Relaxed structures: Co3Cu3Sn2

In Co3Cu3Sn2, a fraction x of the Co atoms was replaced by Pd. Every composition used one cell of 16 atoms with 6 of these sites, and the atoms and the lattice relaxed.

Co2PdCu3Sn2 (Fmmm), spin-polarized, relaxed in r2SCAN (doubtful):
{"group": "Fmmm", "cell": {"a": 7.818, "b": 8.003, "c": 14.425}, "sites": [["Co", "8d", 0.25, 0, 0.25], ["Co", "8i", 0, 0, 0.1348], ["Cu", "8h", 0, 0.2401, 0], ["Cu", "16j", 0.25, 0.25, 0.1233], ["Pd", "8i", 0, 0, 0.3815], ["Sn", "8c", 0, 0.25, 0.25], ["Sn", "8g", 0.2349, 0, 0]]}

CoPd2Cu3Sn2 (Pmmm), relaxed in PBEsol:
{"group": "Pmmm", "cell": {"a": 3.829, "b": 3.83, "c": 7.715}, "sites": [["Co", "1c", 0, 0, 0.5], ["Cu", "1f", 0.5, 0.5, 0], ["Cu", "2s", 0.5, 0, 0.2537], ["Pd", "2r", 0, 0.5, 0.2472], ["Sn", "1a", 0, 0, 0], ["Sn", "1h", 0.5, 0.5, 0.5]]}

CoPd2Cu3Sn2 (Pmmm), relaxed in r2SCAN:
{"group": "Pmmm", "cell": {"a": 3.85, "b": 3.859, "c": 7.741}, "sites": [["Co", "1c", 0, 0, 0.5], ["Cu", "1f", 0.5, 0.5, 0], ["Cu", "2s", 0.5, 0, 0.2538], ["Pd", "2r", 0, 0.5, 0.2475], ["Sn", "1a", 0, 0, 0], ["Sn", "1h", 0.5, 0.5, 0.5]]}

CoPd2Cu3Sn2 (Pmmm), relaxed in HSE06:
{"group": "Pmmm", "cell": {"a": 3.863, "b": 3.869, "c": 7.758}, "sites": [["Co", "1c", 0, 0, 0.5], ["Cu", "1f", 0.5, 0.5, 0], ["Cu", "2r", 0, 0.5, 0.253], ["Pd", "2s", 0.5, 0, 0.2481], ["Sn", "1a", 0, 0, 0], ["Sn", "1h", 0.5, 0.5, 0.5]]}

CoPd5Cu6Sn4 (Fmmm), spin-polarized, relaxed in r2SCAN:
{"group": "Fmmm", "cell": {"a": 7.657, "b": 7.94, "c": 15.636}, "sites": [["Co", "4a", 0, 0, 0], ["Cu", "8f", 0.25, 0.25, 0.25], ["Cu", "16n", 0.2468, 0, 0.1243], ["Pd", "4b", 0, 0, 0.5], ["Pd", "16m", 0, 0.2458, 0.1295], ["Sn", "8e", 0.25, 0.25, 0], ["Sn", "8i", 0, 0, 0.2513]]}

CoPd5Cu6Sn4 (Fmmm), spin-polarized, relaxed in HSE06 (doubtful):
{"group": "Fmmm", "cell": {"a": 7.779, "b": 8.058, "c": 15.43}, "sites": [["Co", "4a", 0, 0, 0], ["Cu", "8f", 0.25, 0.25, 0.25], ["Cu", "16n", 0.248, 0, 0.1244], ["Pd", "4b", 0, 0, 0.5], ["Pd", "16m", 0, 0.2475, 0.1297], ["Sn", "8e", 0.25, 0.25, 0], ["Sn", "8i", 0, 0, 0.2501]]}

Pd3Cu3Sn2 (Pmmm), relaxed in PBEsol:
{"group": "Pmmm", "cell": {"a": 3.84, "b": 3.933, "c": 7.82}, "sites": [["Cu", "1f", 0.5, 0.5, 0], ["Cu", "2s", 0.5, 0, 0.2453], ["Pd", "1c", 0, 0, 0.5], ["Pd", "2r", 0, 0.5, 0.2395], ["Sn", "1a", 0, 0, 0], ["Sn", "1h", 0.5, 0.5, 0.5]]}
